Relaxed structures: Al4C2Si

The outermost plane of Si on both faces of a (11-20) film of Al4C2Si was replaced by Ge or Sn. The film has 28 atoms in its cell. They relaxed, at the in-plane lattice that an earlier step gave it.

A (11-20) film of Al4C2Si, about 7 Å thick (on the ordered crystal's own axes), relaxed in PBE:
28
Lattice="9.368 0.0012 0 -1.3494 6.0069 0 0 0 18.3329" pbc="T T F"
Si -0.675 3.003 5.976
Al 1.144 1.475 6.5
Al 6.874 4.533 6.5
C 3.035 1.812 6.659
C 4.984 4.196 6.659
Al 4.976 2.221 6.779
Al 3.042 3.787 6.779
Al 7.667 1.835 8.019
Al 0.352 4.173 8.019
Si 0 0 8.175
C 5.763 1.235 8.278
C 2.255 4.773 8.278
Al 3.416 0.761 8.352
Al 4.603 5.247 8.352
Al 5.277 2.244 9.981
Al 2.741 3.764 9.981
C 2.93 1.77 10.054
C 5.088 4.238 10.054
Si -0.675 3.003 10.158
Al 1.026 1.17 10.314
Al 6.992 4.838 10.314
Al 3.717 0.783 11.554
Al 4.302 5.225 11.554
C 5.659 1.193 11.674
C 2.36 4.815 11.674
Al 7.549 1.53 11.832
Al 0.47 4.478 11.832
Si 0 0 12.357

A (11-20) film of Al4C2Si, about 7 Å thick (on the ordered crystal's own axes), with Ge for the outermost Si, relaxed in PBE:
28
Lattice="9.368 0.0012 0 -1.3494 6.0069 0 0 0 19.3762" pbc="T T F"
Ge -0.675 3.003 6.385
Al 1.149 1.468 7.041
Al 6.87 4.54 7.041
C 3.038 1.81 7.18
C 4.98 4.198 7.18
Al 4.979 2.223 7.295
Al 3.039 3.785 7.295
Al 7.659 1.835 8.525
Al 0.36 4.173 8.525
Si 0 0 8.717
C 5.756 1.234 8.8
C 2.263 4.774 8.8
Al 3.428 0.762 8.873
Al 4.59 5.246 8.873
Al 5.265 2.242 10.503
Al 2.753 3.766 10.503
C 2.937 1.77 10.576
C 5.081 4.238 10.576
Si -0.675 3.003 10.659
Al 1.034 1.17 10.851
Al 6.984 4.838 10.851
Al 3.714 0.781 12.081
Al 4.305 5.227 12.081
C 5.655 1.195 12.197
C 2.363 4.813 12.197
Al 7.544 1.536 12.335
Al 0.474 4.472 12.335
Ge 0 0 12.991

A (11-20) film of Al4C2Si, about 7 Å thick (on the ordered crystal's own axes), with Sn for the outermost Si, relaxed in PBE:
28
Lattice="9.368 0.0012 0 -1.3494 6.0069 0 0 0 19.3762" pbc="T T F"
Sn -0.675 3.003 6.077
Al 1.217 1.39 7.02
Al 6.801 4.618 7.02
C 3.081 1.787 7.171
C 4.937 4.221 7.171
Al 5.006 2.245 7.293
Al 3.012 3.763 7.293
Al 7.647 1.845 8.519
Al 0.372 4.163 8.519
Si 0 0 8.727
C 5.75 1.244 8.813
C 2.268 4.764 8.813
Al 3.458 0.758 8.869
Al 4.561 5.25 8.869
Al 5.235 2.247 10.508
Al 2.783 3.761 10.508
C 2.943 1.761 10.563
Si -0.675 3.003 10.65
C 5.075 4.247 10.563
Al 1.047 1.159 10.857
Al 6.972 4.849 10.857
Al 3.687 0.759 12.083
Al 4.332 5.249 12.083
C 5.612 1.217 12.205
C 2.407 4.791 12.205
Al 7.476 1.615 12.356
Al 0.543 4.393 12.356
Sn 0 0 13.299
